Relaxed structures: RuCoNi

Films of RuCoNi with (11-20) faces were cut to different thicknesses. Each has the bulk's composition, and bare surfaces. The in-plane lattice was held at the bulk's, and all atoms relaxed.

The (11-20) surface of RuCoNi (P3m1), 3.9 Å film, spin-polarized, relaxed in PBE (Quantum ESPRESSO):
9
Lattice="6.2298 0 0 0 4.4856 0 0 0 15.5912" pbc="T T F"
Ni 4.112 0.747 6.63
Ru 0.027 2.244 6.579
Co 2.095 3.727 6.66
Co 2.107 1.541 7.796
Ni 4.121 2.99 7.796
Ru 6.223 4.46 7.796
Co 2.095 3.727 8.931
Ni 4.112 0.747 8.962
Ru 0.027 2.244 9.012

The (11-20) surface of RuCoNi (P3m1), 5.2 Å film, spin-polarized, relaxed in PBE (Quantum ESPRESSO):
12
Lattice="6.2298 0 0 0 4.4856 0 0 0 16.8868" pbc="T T F"
Ru 0.037 2.251 6.6
Ni 4.1 0.744 6.668
Co 2.108 3.734 6.718
Ni 4.123 2.987 7.727
Ru 6.219 4.482 7.703
Co 2.102 1.502 7.771
Co 2.102 3.745 9.115
Ni 4.123 0.744 9.16
Ru 6.219 2.239 9.184
Co 2.108 1.492 10.169
Ni 4.1 2.987 10.219
Ru 0.037 0.008 10.287

The (11-20) surface of RuCoNi (P3m1), 6.5 Å film, spin-polarized, relaxed in PBE (Quantum ESPRESSO):
15
Lattice="6.2298 0 0 0 4.4856 0 0 0 18.1824" pbc="T T F"
Ru 0.011 2.243 6.574
Ni 4.084 0.75 6.679
Co 2.126 3.719 6.707
Ru 0.018 4.48 7.67
Co 2.09 1.52 7.803
Ni 4.13 2.992 7.774
Ni 4.116 0.747 9.091
Ru 0.023 2.243 9.091
Co 2.088 3.728 9.091
Co 2.09 1.52 10.379
Ni 4.13 2.992 10.408
Ru 0.018 4.48 10.512
Ni 4.084 0.75 11.504
Co 2.126 3.719 11.475
Ru 0.011 2.243 11.608
